Crystal record: Li2CoSnS4 (Fmm2)

Li2CoSnS4 was built from Cu2CoSnS4 (I-42m) by replacing Cu by Li.

Method
PBEsol: plane-wave DFT (GPAW), gave the structure
HSEsol: hybrid DFT (VASP), at the PBEsol geometry
MACE-MPA-0: machine-learned potential, relaxed for itself

Computing times, on virtual CPUs of a shared Intel Xeon server
Method | k-points | One run
PBEsol (GPAW) | 5×5×4 | 7.1 min on 8 CPUs
SCAN (VASP) | 5×5×4 | not given
HSEsol (VASP) | 3×3×3 | not given
MACE-MPA-0 | n/a | under 1 s on 1 CPU
One run is the wall time to compute the 16-atom cell from scratch, at fixed geometry with those k-points, plus any analysis of its bands, orbitals and charges, which differs between methods.

To within 0.02 Å, the relaxed crystal has the higher symmetry I-42m. In a test of crystals so near a higher symmetry, about one in twenty had stopped over 1 meV per atom short of its minimum. The formation energy's elemental references include the S8 molecule. Bulk Li2CoSnS4 was computed with one antiparallel order, which can lower its symmetry. At its relaxed geometry under PBEsol, the parallel order ends within 15 meV per magnetic atom, so the true order is left open.

Structure
The crystal is orthorhombic (Fmm2). Its 16-atom cell in extended XYZ format, in Å:
16
Lattice="0 5.6966 -3.7837 0 5.6966 3.7837 7.5703 0 0" pbc="T T T"
S 2.006 4.328 0
S 0 7.065 -2.01
S 1.779 10.024 0
S 0 7.065 2.01
S 5.792 10.024 0
S 3.785 7.065 1.774
S 5.564 4.328 0
S 3.785 7.065 -1.774
Co 0 11.39 0
Co 3.785 5.694 0
Li 1.893 2.849 -1.892
Li 1.893 2.849 1.892
Li 5.678 2.849 1.892
Li 5.678 2.849 -1.892
Sn 0 5.699 0
Sn 3.785 0.002 0

Stability
At 0 K, MACE-MPA-0 finds no imaginary vibration in a supercell of 64 atoms.

Properties
Property | Method and value
Band gap (eV) | PBEsol gives 0.25, HSEsol gives 2.39
Formation energy (eV/atom) | PBEsol gives −0.703, MACE-MPA-0 gives −0.700
Volume per atom (Å³) | PBEsol gives 20.40, MACE-MPA-0 gives 21.07
Bulk modulus (GPa) | MACE-MPA-0 gives 38